CsNa2CuSe2 (P4mm)

This crystal was built from CsNa2CuTe2 (P4mm; itself made from CsNaTe by substitution) by replacing Te by Se.

How was it computed?
PBEsol: plane-wave DFT (VASP), gave the structure
HSEsol: hybrid DFT (VASP), at the PBEsol geometry
PET-MAD-S 1.6+D3(BJ): machine-learned potential, relaxed for itself
r2SCAN: meta-GGA DFT (VASP), relaxed for itself

Computing times, on virtual CPUs of a shared server
Method | k-points | One run
PBEsol (VASP) | 5×5×3 | 50 s on 1 CPU
r2SCAN (VASP) | 5×5×3 | 3.8 min on 2 CPUs
HSEsol (VASP) | 3×3×2 | 4.1 min on 1 CPU
PET-MAD-S 1.6+D3(BJ) | n/a | under 1 s on 1 CPU
One run is the wall time to compute the 6-atom cell from scratch, at fixed geometry with those k-points, plus any analysis of its bands, orbitals and charges, which differs between methods.

A machine-learned potential finds that this structure, once disturbed, distorts and gains at least 319 meV per atom.

Where are the atoms?
Tetragonal, P4mm (No. 99), with a = 5.036 Å, c = 7.181 Å
Na 2c (0, 1/2, 0.997)
Cu 1b (1/2, 1/2, 0.555)
Se 1b (1/2, 1/2, 0.245), 1a (0, 0, 0.831)
Cs 1a (0, 0, 0.375)

What does the calculation predict?
Band gap (eV): PBEsol gives 0.40, HSEsol gives 1.27, r2SCAN gives 0.80
Formation energy (eV/atom): PBEsol gives −0.512, PET-MAD-S 1.6+D3(BJ) gives −0.702
Volume per atom (Å³): PBEsol gives 30.35, PET-MAD-S 1.6+D3(BJ) gives 30.04, r2SCAN gives 31.51
Harmonic-mean electron mass (m_e): PBEsol gives 0.142
Highest TO phonon at Γ (cm⁻¹): PBEsol gives 266, PET-MAD-S 1.6+D3(BJ) gives 263

In PBEsol the gap is nearly direct; the valence edge is mainly Se p. Local-orbital PBE+D3 in the program CP2K has no result, as it failed a test of convergence.

What is known of its stability?
At 0 K, PBEsol finds it unstable, with imaginary vibration at the zone centre (down to 52i cm⁻¹).